Relaxed structures: PbMn2Br6

Sheets with different numbers of layers were taken from layered PbMn2Br6, stacked as in the bulk. Each sheet stands free in vacuum, and its atoms and in-plane lattice relaxed.

PbMn2Br6 (C2/m), spin-polarized, relaxed in rVV10 (our DFT code):
{"group": "C2/m", "cell": {"a": 16.688, "b": 4.026, "c": 8.158, "beta": 98.9}, "sites": [["Br", "4i", 0.0079, 0.5, 0.2812], ["Br", "4i", 0.1664, 0, 0.573], ["Br", "4i", 0.1829, 0, 0.1203], ["Mn", "4i", 0.1712, 0.5, 0.3441], ["Pb", "2a", 0, 0, 0]]}

PbMn2Br6 (C2/m), spin-polarized, relaxed in LDA (CP2K):
{"group": "C2/m", "cell": {"a": 16.277, "b": 3.89, "c": 7.934, "beta": 99.04}, "sites": [["Br", "4i", 0.008, 0.5, 0.2819], ["Br", "4i", 0.1665, 0, 0.5726], ["Br", "4i", 0.1824, 0, 0.1208], ["Mn", "4i", 0.1708, 0.5, 0.3442], ["Pb", "2a", 0, 0, 0]]}

A sheet of PbMn2Br6 (C2/m), 1 layer, spin-polarized, relaxed in r2SCAN+D3(BJ) (our DFT code):
9
Lattice="10.8317 0.0115 0 -0.7328 3.905 0 0 0 16.3292" pbc="T T F"
Br 1.143 2.236 6.501
Br 7.534 3.435 6.638
Br 4.693 0.881 6.679
Pb 0 0 8.165
Mn 6.869 1.289 8.177
Mn 3.23 2.627 8.152
Br 2.565 0.481 9.691
Br 5.406 3.036 9.651
Br 8.956 1.681 9.828

A sheet of PbMn2Br6 (C2/m), 1 layer, spin-polarized, relaxed in rVV10 (our DFT code):
9
Lattice="10.9048 0.0086 0 -0.7388 3.937 0 0 0 16.3292" pbc="T T F"
Br 1.162 2.256 6.475
Br 7.578 3.46 6.61
Br 4.724 0.886 6.664
Pb 0 0 8.165
Mn 6.918 1.298 8.173
Mn 3.248 2.647 8.156
Br 2.588 0.486 9.719
Br 5.442 3.059 9.665
Br 9.004 1.69 9.854

A sheet of PbMn2Br6 (C2/m), 1 layer, spin-polarized, relaxed in LDA (CP2K):
9
Lattice="10.595 0.0183 0 -0.7142 3.8059 0 0 0 16.3292" pbc="T T F"
Br 1.133 2.183 6.525
Br 4.59 0.861 6.704
Br 7.361 3.351 6.664
Pb 0 0 8.165
Mn 6.725 1.262 8.177
Mn 3.156 2.562 8.153
Br 5.291 2.963 9.625
Br 2.519 0.473 9.665
Br 8.747 1.642 9.804

A sheet of PbMn2Br6 (C2/m), 2 layers, spin-polarized, relaxed in r2SCAN+D3(BJ) (our DFT code):
18
Lattice="10.8316 0.0099 0 -0.7334 3.908 0 0 0 22.5995" pbc="T T F"
Br 1.109 2.231 6.444
Br 7.463 3.423 6.603
Br 4.644 0.871 6.656
Mn 3.174 2.618 8.122
Pb 10.053 3.909 8.094
Mn 6.816 1.279 8.15
Br 2.499 0.469 9.644
Br 5.347 3.026 9.631
Br 8.924 1.675 9.753
Br 6.907 1.296 12.847
Br 2.501 2.492 12.956
Br 9.751 3.853 12.968
Mn 9.015 1.692 14.449
Mn 1.825 0.343 14.477
Pb 5.045 2.97 14.506
Br 0.356 2.09 15.943
Br 7.635 3.456 15.996
Br 3.89 0.73 16.156

A sheet of PbMn2Br6 (C2/m), 2 layers, spin-polarized, relaxed in rVV10 (our DFT code):
18
Lattice="10.9063 0.0053 0 -0.7402 3.944 0 0 0 22.5995" pbc="T T F"
Br 1.15 2.257 6.444
Br 7.519 3.453 6.61
Br 4.692 0.881 6.677
Pb 10.14 3.944 8.116
Mn 6.882 1.292 8.182
Mn 3.208 2.644 8.16
Br 2.534 0.476 9.703
Br 5.396 3.054 9.685
Br 8.997 1.688 9.805
Br 6.942 1.303 12.794
Br 2.499 2.51 12.897
Br 9.802 3.881 12.914
Mn 1.824 0.342 14.44
Mn 9.057 1.7 14.418
Pb 5.059 2.991 14.484
Br 0.34 2.105 15.922
Br 7.679 3.483 15.989
Br 3.882 0.729 16.156

A sheet of PbMn2Br6 (C2/m), 2 layers, spin-polarized, relaxed in LDA (CP2K):
18
Lattice="10.6078 0.0172 0 -0.7155 3.8128 0 0 0 22.5995" pbc="T T F"
Br 1.072 2.175 6.583
Br 4.502 0.845 6.819
Br 7.245 3.333 6.759
Pb 9.807 3.814 8.198
Mn 6.637 1.246 8.284
Mn 3.06 2.548 8.254
Br 2.399 0.45 9.748
Br 5.196 2.949 9.744
Br 8.703 1.633 9.849
Br 6.803 1.277 12.751
Br 2.499 2.443 12.852
Br 9.595 3.774 12.855
Mn 1.838 0.345 14.346
Mn 8.869 1.664 14.316
Pb 4.984 2.909 14.401
Br 0.396 2.048 15.781
Br 7.546 3.39 15.841
Br 3.826 0.718 16.016
